Computed properties of IrSi2 (P-62m)

This crystal was modelled from IrGa2 (P-62m) by replacing Ga by Si.

Method
PBEsol: plane-wave DFT (our DFT code), gave the structure
HSE06: hybrid DFT (our DFT code), relaxed for itself
SG4: plane-wave DFT (VASP), relaxed for itself

Computing times, on virtual CPUs of a shared AMD EPYC server
Method | k-points | One run
PBEsol (our DFT code) | 5×5×11 | 19 s on 1 CPU
SG4 (VASP) | 5×5×11 | not given
HSE06 (our DFT code) | 5×5×10 | 60 s on 4 CPUs
One run is the wall time to compute the 9-atom cell from scratch, at fixed geometry with those k-points, plus any analysis of its bands, orbitals and charges, which differs between methods.

A machine-learned potential finds that this structure, once disturbed, distorts and gains at least 116 meV per atom. PBEsol: This metal's phonons change too much with the k-mesh or smearing to give. HSE06 tends to make a metal's bands too wide and its moments too large, so a GGA is often nearer to measurement. SG4 is a GGA for solids, built on the semiclassical atom's expansion to fourth order. The density of states is a broadened average over interpolated bands, and can be 20% or more from the value at the Fermi level itself.

Structure
{"space_group": "P-62m (No. 189)", "abc_angstrom": [6.908, 6.908, 2.965], "angles": [90, 90, 120], "sites": [["Si", "3f", 0, 0.3827, 0], ["Si", "3g", 0, 0.7119, 0.5], ["Ir", "1a", 0, 0, 0], ["Ir", "2d", 0.3333, 0.6667, 0.5]]}

Properties
Method | Formation energy (eV/atom) | Volume per atom (Å³) | Density of states at E_F (states/eV per atom)
PBEsol | −0.340 | 13.62 | 0.54
HSE06 | −0.293 | 13.57 | 0.46
SG4 | −0.419 | 13.54 | 0.53

It has no band gap in PBEsol, and the states at the Fermi level are mainly Ir d and Si p. It has none in HSE06 either. r2SCAN in the program GPAW has no result, as it relaxes the crystal to another structure. The machine-learned potential PET-MAD-S 1.6 has no result, as it relaxes the crystal to another structure.

Stability
At 0 K, PBEsol finds it unstable, with imaginary vibration at the zone centre (down to 41i cm⁻¹).